Relaxed structures from a DFT study of Si on Al's site in AlAs (F-43m)

They can include metastable forms and reference structures, such as a clean host or a free molecule. Learned potentials proposed many of the starting structures, and made any amorphous part.

A periodic cell (Al26As27Si, net moment 1 μB), relaxed in DD-RSH-CAM:
54
Lattice="-8.5181 0 8.5181 0 8.5181 8.5181 -8.5181 8.5181 0" pbc="T T T"
Al -2.809 2.799 0.04
Al -5.685 2.86 2.832
Al -2.837 5.677 2.846
Al -5.672 8.489 2.844
Al -8.536 11.332 2.834
As -4.253 4.26 4.265
As -7.106 7.096 4.266
As -9.948 9.937 4.271
Al -8.478 2.797 5.71
Al -5.673 5.678 5.679
Al -14.168 8.511 5.657
Al -8.523 8.518 5.688
Al -2.818 8.48 5.701
Al -5.667 11.34 5.689
Al -11.338 11.373 5.695
As -7.088 4.264 7.103
As -9.937 7.087 7.099
As -4.259 7.091 7.116
As -12.762 9.939 7.088
As -7.096 9.935 7.108
As -9.923 12.81 7.115
Al -8.51 5.676 8.525
Al -11.346 8.518 8.513
Al -5.677 8.514 8.534
Al -14.202 11.331 8.499
Al -8.514 11.363 8.523
Al -11.367 14.194 8.55
Si -8.48 16.959 8.553
As -9.932 4.264 9.947
As -12.767 7.096 9.93
As -15.637 9.906 9.916
As -9.927 9.936 9.941
As -12.784 12.743 9.943
As -7.105 12.809 9.93
As -7.086 7.085 9.951
As -4.266 9.939 9.958
As -9.97 15.652 9.973
Al -8.501 8.515 11.36
Al -11.348 11.341 11.369
Al -14.185 14.176 11.37
Al -8.535 14.193 11.374
Al -11.381 17.027 11.385
As -9.92 7.091 12.777
As -12.761 9.919 12.793
As -7.076 9.94 12.77
As -15.611 12.744 12.772
As -9.92 12.738 12.808
As -12.771 15.601 12.785
Al -17.006 14.194 14.189
Al -11.353 14.174 14.199
As -12.746 12.74 15.632
As -15.578 15.651 15.585
As -9.873 9.869 15.683
Al -14.178 14.193 17.02

A periodic cell (Al26As27Si, charge -3), relaxed in DD-RSH-CAM:
54
Lattice="-8.5181 0 8.5181 0 8.5181 8.5181 -8.5181 8.5181 0" pbc="T T T"
Al -2.83 2.842 0.046
Al -5.671 2.858 2.848
Al -8.508 5.69 2.848
Al -2.848 0.04 2.875
As -7.088 7.153 4.228
As -9.909 9.99 4.25
As -4.258 4.301 4.259
Al -8.457 2.833 5.7
Al -2.843 2.843 5.672
Al -11.351 5.672 5.695
Al -5.725 5.694 5.672
Al -14.127 8.542 5.69
Al -8.51 8.526 5.665
Al -2.757 8.454 5.77
As -7.069 4.266 7.127
As -9.926 7.114 7.113
As -4.305 7.098 7.113
As -12.776 10.006 7.129
As -7.1 9.965 7.095
As -9.931 12.782 7.099
Si -0.808 7.663 7.732
Al -14.184 5.709 8.514
Al -8.5 5.668 8.533
Al -2.849 5.686 8.516
Al -11.379 8.525 8.518
Al -5.708 8.518 8.519
Al -8.513 11.361 8.523
Al -14.27 11.299 8.639
As -15.776 9.798 9.779
As -9.94 9.956 9.946
As -4.271 9.952 9.938
As -12.781 12.768 9.943
As -7.095 12.806 9.935
As -9.913 4.26 9.973
As -7.086 7.102 9.959
As -12.803 7.154 9.954
As -9.985 15.63 9.972
Al -11.366 5.694 11.326
Al -14.259 8.655 11.301
Al -16.904 11.3 11.293
Al -8.501 8.526 11.353
Al -11.381 11.35 11.393
Al -14.169 14.182 11.382
As -9.918 7.099 12.746
As -12.736 9.893 12.821
As -7.072 9.945 12.785
As -15.607 12.779 12.78
As -9.916 12.776 12.798
As -12.739 15.642 12.793
Al -14.166 11.351 14.176
Al -17.016 14.218 14.207
As -12.765 12.783 15.634
As -15.585 15.664 15.591
As -9.884 9.956 15.674

A periodic cell (Al26As27Si, charge -2, net moment 1 μB), relaxed in DD-RSH-CAM:
54
Lattice="-8.5181 0 8.5181 0 8.5181 8.5181 -8.5181 8.5181 0" pbc="T T T"
Al -2.821 2.842 0.05
Al -5.675 2.864 2.845
Al -8.513 5.698 2.846
Al -11.358 8.552 2.877
As -7.085 7.146 4.233
As -4.257 4.294 4.263
As -9.912 9.988 4.253
Al -8.463 2.837 5.703
Al -2.836 2.848 5.681
Al -11.342 5.673 5.697
Al -5.709 5.7 5.678
Al -14.147 8.546 5.688
Al -8.517 8.528 5.667
Al -2.762 8.472 5.76
As -7.065 4.264 7.125
As -9.925 7.113 7.112
As -4.292 7.104 7.117
As -12.778 9.993 7.126
As -7.096 9.958 7.095
As -9.933 12.787 7.102
Si -0.797 7.684 7.732
Al -14.188 5.706 8.518
Al -8.507 5.669 8.529
Al -2.847 5.687 8.523
Al -11.37 8.528 8.518
Al -5.698 8.522 8.524
Al -8.52 11.362 8.516
Al -14.265 11.297 8.634
As -15.779 9.798 9.775
As -9.94 9.956 9.945
As -4.269 9.95 9.948
As -12.783 12.764 9.946
As -7.102 12.802 9.931
As -9.913 4.262 9.975
As -12.801 7.147 9.954
As -7.085 7.097 9.955
As -9.984 15.632 9.972
Al -11.359 5.7 11.335
Al -8.507 8.525 11.348
Al -14.262 8.652 11.295
Al -16.916 11.298 11.292
Al -11.376 11.352 11.392
Al -14.171 14.183 11.383
As -9.918 7.105 12.749
As -12.743 9.894 12.815
As -7.078 9.947 12.776
As -15.607 12.77 12.776
As -9.916 12.773 12.796
As -12.746 15.636 12.801
Al -8.507 5.694 14.199
Al -14.166 11.353 14.18
As -12.762 12.778 15.637
As -15.585 15.646 15.581
As -9.884 9.962 15.673
